Relaxed structures: HfSnS4

One point defect at a time was put into HfSnS4: S vacancy (next to 3 Sn); Hf vacancy; Li interstitial. The perfect cell has 24 atoms. Its lattice was held, and the atoms relaxed.

A neutral S vacancy (next to 3 Sn) in HfSnS4 (P-3m1), 24-atom cell, relaxed in PBE+D3(BJ) (VASP):
23
Lattice="7.2626 0 0 -3.6313 6.2896 0 0 0 11.5776" pbc="T T T"
Sn 0.008 6.28 0.021
Sn -1.572 2.998 0.619
S 1.847 5.217 1.441
S 3.322 2.09 1.521
S -1.97 5.504 1.521
S 1.76 1.075 4.347
S 5.412 1.068 4.307
S -0.04 4.205 4.307
S 3.585 4.214 4.337
Hf 3.586 0.02 5.745
Hf 7.218 0.018 5.781
Hf 1.773 3.166 5.781
Hf 5.403 3.165 5.76
S -0.052 2.121 7.211
S 3.598 2.106 7.198
S -1.845 5.258 7.198
S 1.763 5.266 7.209
S 1.831 1.034 10.012
S 3.978 3.987 10.1
S 5.489 1.036 10.157
S 0.027 4.154 10.157
Sn 1.988 3.212 11.324
Sn 3.654 6.099 11.324

A neutral Hf vacancy in HfSnS4 (P-3m1), 24-atom cell, spin-polarized, relaxed in PBE+D3(BJ) (VASP):
23
Lattice="7.2626 0 0 -3.6313 6.2896 0 0 0 11.5776" pbc="T T T"
Sn 5.448 3.119 0.016
Sn 0.003 6.26 0.044
Sn 3.635 6.259 0.016
S 0.012 2.076 1.494
S 3.625 2.087 1.518
S -1.82 5.208 1.52
S 1.832 5.192 1.508
S 2.01 1.323 4.244
S 5.313 1.02 4.27
S 0.044 4.116 4.355
S 3.873 4.65 4.943
Hf 3.588 0.017 5.68
Hf 5.573 2.904 5.804
Hf 1.802 3.179 5.929
S -2.352 5.249 6.666
S 3.655 2.008 7.254
S 0.071 2.187 7.339
S 1.46 5.198 7.365
S 1.83 0.997 10.101
S 5.439 1.016 10.115
S -0.009 4.182 10.09
S 3.642 4.169 10.088
Sn 1.819 3.116 11.565

A neutral Li interstitial in HfSnS4 (P-3m1), 24-atom cell, relaxed in PBE+D3(BJ) (VASP):
{"group": "P3m1", "cell": {"a": 7.263, "c": 11.578}, "sites": [["Hf", "1a", 0, 0, 0.5156], ["Hf", "3d", 0.002, 0.501, 0.5026], ["Li", "1a", 0, 0, 0.2502], ["S", "1b", "1/3", "2/3", 0.3766], ["S", "1b", "1/3", "2/3", 0.873], ["S", "1c", "2/3", "1/3", 0.1288], ["S", "1c", "2/3", "1/3", 0.6245], ["S", "3d", 0.1637, 0.3274, 0.1244], ["S", "3d", 0.1693, 0.3386, 0.6305], ["S", "3d", 0.3277, 0.1639, 0.3796], ["S", "3d", 0.3407, 0.1704, 0.8651], ["Sn", "1a", 0, 0, 0.9825], ["Sn", "3d", 0.5017, 0.0035, 0.9981]]}
